ScCo6P4 (P-6m2)

The starting structure is that of ScRh6P4 (P-6), with Rh replaced by Co.

VASP relaxed the atoms and the lattice in PBE, with PBE PAW potentials (P, Sc_sv, Co), a 520 eV cutoff, Gaussian smearing of 0.1 eV and 5×5×8 k-points along the computed cell's own vectors. The spins are collinear and spin–orbit coupling is left out, so no moment has an orbital part. An atom's moment is the part within a sphere round it, so the atoms' moments needn't add up to the cell's.

Computing times, on virtual CPUs of a shared Intel Xeon server
Method | k-points | Work | Runs | Total CPU time
PBE (VASP) | 5×5×8 | 1 cell of 11 atoms, relaxed | 6 | 4 h
A total includes any relaxation, mostly from another method's geometry, and further runs for band edges, spin states, other properties or references, whose cells and meshes can differ.

The PBE formation energy is against the pure elements, each relaxed by the same method, and has no fitted corrections. In a test on known compounds, such values lay typically 0.05 eV per atom from measured enthalpies, and over 0.18 in one case of ten. It doesn't show whether the crystal is stable against other compounds.

The crystal is hexagonal, P-6m2 (No. 187), with a = 6.496 Å, c = 3.449 Å. These and the sites are of the conventional cell, and the computed one has 11 atoms.

Element | Site | Position | Spin moment in PBE (μB)
P | 1e | 2/3, 1/3, 0 | 0.00
P | 3k | 0.1883, 0.3766, 1/2 | 0.00
Sc | 1a | 0, 0, 0 | 0.00
Co | 3j | 0.0679, 0.5340, 0 | 0.00
Co | 3k | 0.3994, 0.1997, 1/2 | 0.00

Property | Method and value
Net spin moment of the 11-atom cell | PBE gives 0.00 μB
Formation energy | PBE gives −0.806 eV/atom
Volume | PBE gives 11.46 Å³ per atom

In PBE the state given has no atom with a moment of 0.1 μB or more, and no gap or one of under 0.1 eV. Its spins started with sizes of 2.5 μB on Co. The crystal was first relaxed from a start with parallel spins, and two other patterns of signs were then tried at that geometry. Both ended with much the same moments as the first. An order that wasn't tried may lie lower. The relaxation kept the symmetry of the atoms and their starting spins. Any distortions of under 0.02 Å were then averaged out. The crystal started in the space group P-6 and ended in P-6m2.